Crystal record: YSc2Al2N5 (R-3m)

YSc2Al2N5 was built from YSc2In2N5 (R-3m; itself made from ScN by substitution) by replacing In by Al.

How was it computed?
The geometry is from PBE (VASP, 520 eV cutoff) under symmetry constraints. Values from the machine-learned potential MACE-MPA-0 follow a separate relaxation.

Computing times, on virtual CPUs of a shared server
Method | k-points | One run
PBE (VASP) | 9×9×9 | 5.5 min on 1 CPU
MACE-MPA-0 | n/a | under 1 s on 1 CPU
One run is the wall time to compute the 10-atom cell from scratch, at fixed geometry with those k-points, plus any analysis of its bands, orbitals and charges, which differs between methods.

Where are the atoms?
The crystal is trigonal (R-3m). Its primitive cell in extended XYZ format, in Å:
10
Lattice="-3.1505 0 0 1.5753 -2.7285 0 1.5753 0.9095 12.711" pbc="T T T"
N 0 -1.819 8.981
N 1.575 -0.909 6.355
N 0 0 3.73
N 0 -1.819 1.476
N 0 0 11.235
Sc 0 0 7.671
Sc 0 -1.819 5.04
Y 0 0 0
Al 1.575 -0.909 10.112
Al -1.575 -0.909 2.599

Y has 6 N at 2.34 Å; Sc has 6 N at 2.24 Å; Al has 6 N at 2.14 Å.

What is known of its stability?
At 0 K, MACE-MPA-0 finds no imaginary vibration in a supercell of 40 atoms.

What does the calculation predict?
Band gap (eV): PBE gives 0.46
Formation energy (eV/atom): PBE gives −1.457, MACE-MPA-0 gives −1.507
Volume per atom (Å³): PBE gives 10.93, MACE-MPA-0 gives 10.90
Bulk modulus (GPa): MACE-MPA-0 gives 203
Harmonic-mean electron mass (m_e): PBE gives 0.316
Harmonic-mean hole mass (m_e): PBE gives 0.44

In PBE the gap is indirect; the valence edge is mainly N p; the conduction edge is mainly Sc d and Y d.